Computed properties of In2Ga4P5As (Pm)

The starting structure is that of GaP (F-43m), with 1/3 of the Ga replaced by In and 1/6 of the P replaced by As in one ordered arrangement.

How was it computed?
We optimised the atoms and lattice with plane-wave PBEsol in VASP, keeping the symmetry. For comparison we relaxed it with the machine-learned potential PET-OMAD-S.

Computing times, on virtual CPUs of a shared server
Method | k-points | One run
PBEsol (VASP) | 4×6×3 | not given
r2SCAN (GPAW) | 4×6×3 | 5.4 min on 6 CPUs
PET-OMAD-S | n/a | under 1 s on 1 CPU
One run is the wall time to compute the 12-atom cell from scratch, at fixed geometry with those k-points, plus any analysis of its bands, orbitals and charges, which differs between methods.

The formation energy's elemental references include orthorhombic P.

Where are the atoms?
The crystal is monoclinic, Pm (No. 6), with a = 6.895 Å, b = 3.964 Å, c = 9.740 Å, β = 90.2°. Its sites are P 1a (0.998, 0, 0.744), 1a (0.678, 0, 0.424), 1a (0.350, 0, 0.067), 1b (0.504, 1/2, 0.746), 1b (0.815, 1/2, 0.096); Ga 1a (0.668, 0, 0.666), 1b (0.505, 1/2, 0.991), 1b (0.168, 1/2, 0.673), 1b (0.822, 1/2, 0.339); As 1b (0.153, 1/2, 0.423); In 1a (0.996, 0, 0.003), 1a (0.343, 0, 0.326).

What does the calculation predict?
Formation energy (eV/atom): PBEsol gives −0.296, PET-OMAD-S gives −0.299
Bulk modulus (GPa): PET-OMAD-S gives 71

What is known of its stability?
At 0 K, PET-OMAD-S finds no imaginary vibration in a supercell of 48 atoms.